Relaxed structures: In3GaTe2S2

Hydrostatic pressure was applied to In3GaTe2S2. The atoms and the lattice relaxed at each pressure.

In3GaTe2S2 (F222), unstable to distortion according to a learned potential, relaxed in PBEsol (VASP) (doubtful: the k-mesh, or the interpolation on it, may be too coarse):
{"group": "F222", "cell": {"a": 6.867, "b": 11.133, "c": 11.26}, "sites": [["Ga", "4b", 0, 0, 0.5], ["In", "4a", 0, 0, 0], ["In", "8j", 0.0156, 0.25, 0.75], ["S", "8i", 0.25, 0.0774, 0.75], ["Te", "8h", 0.25, 0.25, 0.0605]]}

In3GaTe2S2 (F222), unstable to distortion according to a learned potential, relaxed in WC (SIESTA) (doubtful: the k-mesh, or the interpolation on it, may be too coarse):
{"group": "F222", "cell": {"a": 6.923, "b": 11.198, "c": 11.355}, "sites": [["Ga", "4b", 0, 0, 0.5], ["In", "4a", 0, 0, 0], ["In", "8j", 0.0155, 0.25, 0.75], ["S", "8i", 0.25, 0.0764, 0.75], ["Te", "8h", 0.25, 0.25, 0.0606]]}

In3GaTe2S2 (F222), at 1.5 GPa, relaxed in r2SCAN (VASP):
{"group": "F222", "cell": {"a": 6.901, "b": 11.182, "c": 11.414}, "sites": [["Ga", "4b", 0, 0, 0.5], ["In", "4a", 0, 0, 0], ["In", "8j", 0.0158, 0.25, 0.75], ["S", "8i", 0.25, 0.0796, 0.75], ["Te", "8h", 0.25, 0.25, 0.0647]]}

In3GaTe2S2 (F222), at 1.5 GPa, relaxed in PBEsol (VASP) (doubtful: the k-mesh, or the interpolation on it, may be too coarse):
{"group": "F222", "cell": {"a": 6.872, "b": 10.676, "c": 11.028}, "sites": [["Ga", "4b", 0, 0, 0.5], ["In", "4a", 0, 0, 0], ["In", "8j", 0.0158, 0.25, 0.75], ["S", "8i", 0.25, 0.0697, 0.75], ["Te", "8h", 0.25, 0.25, 0.0564]]}

In3GaTe2S2 (F222), at 1.5 GPa, relaxed in WC (SIESTA) (doubtful: the k-mesh, or the interpolation on it, may be too coarse):
{"group": "F222", "cell": {"a": 6.923, "b": 10.759, "c": 11.125}, "sites": [["Ga", "4b", 0, 0, 0.5], ["In", "4a", 0, 0, 0], ["In", "8j", 0.0156, 0.25, 0.75], ["S", "8i", 0.25, 0.0689, 0.75], ["Te", "8h", 0.25, 0.25, 0.0565]]}

In3GaTe2S2 (F222), at 3 GPa, relaxed in r2SCAN (VASP) (doubtful: the k-mesh, or the interpolation on it, may be too coarse):
{"group": "F222", "cell": {"a": 6.862, "b": 10.927, "c": 11.205}, "sites": [["Ga", "4b", 0, 0, 0.5], ["In", "4a", 0, 0, 0], ["In", "8j", 0.0159, 0.25, 0.75], ["S", "8i", 0.25, 0.075, 0.75], ["Te", "8h", 0.25, 0.25, 0.0617]]}

In3GaTe2S2 (F222), at 3 GPa, relaxed in PBEsol (VASP) (doubtful: the k-mesh, or the interpolation on it, may be too coarse):
{"group": "F222", "cell": {"a": 6.84, "b": 10.462, "c": 10.858}, "sites": [["Ga", "4b", 0, 0, 0.5], ["In", "4a", 0, 0, 0], ["In", "8j", 0.0158, 0.25, 0.75], ["S", "8i", 0.25, 0.0654, 0.75], ["Te", "8h", 0.25, 0.25, 0.0534]]}

In3GaTe2S2 (F222), at 3 GPa, relaxed in WC (SIESTA) (doubtful: the k-mesh, or the interpolation on it, may be too coarse):
{"group": "F222", "cell": {"a": 6.89, "b": 10.544, "c": 10.95}, "sites": [["Ga", "4b", 0, 0, 0.5], ["In", "4a", 0, 0, 0], ["In", "8j", 0.0158, 0.25, 0.75], ["S", "8i", 0.25, 0.0646, 0.75], ["Te", "8h", 0.25, 0.25, 0.0536]]}

In3GaTe2S2 (F222), at 4.5 GPa, relaxed in r2SCAN (VASP) (doubtful: the k-mesh, or the interpolation on it, may be too coarse):
{"group": "F222", "cell": {"a": 6.874, "b": 10.558, "c": 11.032}, "sites": [["Ga", "4b", 0, 0, 0.5], ["In", "4a", 0, 0, 0], ["In", "8j", 0.0157, 0.25, 0.75], ["S", "8i", 0.25, 0.0692, 0.75], ["Te", "8h", 0.25, 0.25, 0.0583]]}

In3GaTe2S2 (F222), at 4.5 GPa, relaxed in PBEsol (VASP) (doubtful: the k-mesh, or the interpolation on it, may be too coarse):
{"group": "F222", "cell": {"a": 6.849, "b": 10.175, "c": 10.71}, "sites": [["Ga", "4b", 0, 0, 0.5], ["In", "4a", 0, 0, 0], ["In", "8j", 0.0159, 0.25, 0.75], ["S", "8i", 0.25, 0.0597, 0.75], ["Te", "8h", 0.25, 0.25, 0.0501]]}

In3GaTe2S2 (F222), at 4.5 GPa, relaxed in WC (SIESTA) (doubtful: the k-mesh, or the interpolation on it, may be too coarse):
{"group": "F222", "cell": {"a": 6.897, "b": 10.269, "c": 10.793}, "sites": [["Ga", "4b", 0, 0, 0.5], ["In", "4a", 0, 0, 0], ["In", "8j", 0.016, 0.25, 0.75], ["S", "8i", 0.25, 0.0589, 0.75], ["Te", "8h", 0.25, 0.25, 0.0502]]}

In3GaTe2S2 (F222), at 6 GPa, relaxed in r2SCAN (VASP) (doubtful: the k-mesh, or the interpolation on it, may be too coarse):
{"group": "F222", "cell": {"a": 6.849, "b": 10.387, "c": 10.889}, "sites": [["Ga", "4b", 0, 0, 0.5], ["In", "4a", 0, 0, 0], ["In", "8j", 0.0157, 0.25, 0.75], ["S", "8i", 0.25, 0.066, 0.75], ["Te", "8h", 0.25, 0.25, 0.0558]]}

In3GaTe2S2 (F222), at 6 GPa, relaxed in PBEsol (VASP) (doubtful: the k-mesh, or the interpolation on it, may be too coarse):
{"group": "F222", "cell": {"a": 6.812, "b": 10.071, "c": 10.595}, "sites": [["Ga", "4b", 0, 0, 0.5], ["In", "4a", 0, 0, 0], ["In", "8j", 0.016, 0.25, 0.75], ["S", "8i", 0.25, 0.0571, 0.75], ["Te", "8h", 0.25, 0.25, 0.0483]]}

In3GaTe2S2 (F222), at 6 GPa, relaxed in WC (SIESTA) (doubtful: the k-mesh, or the interpolation on it, may be too coarse):
{"group": "F222", "cell": {"a": 6.859, "b": 10.168, "c": 10.67}, "sites": [["Ga", "4b", 0, 0, 0.5], ["In", "4a", 0, 0, 0], ["In", "8j", 0.0161, 0.25, 0.75], ["S", "8i", 0.25, 0.0564, 0.75], ["Te", "8h", 0.25, 0.25, 0.0484]]}
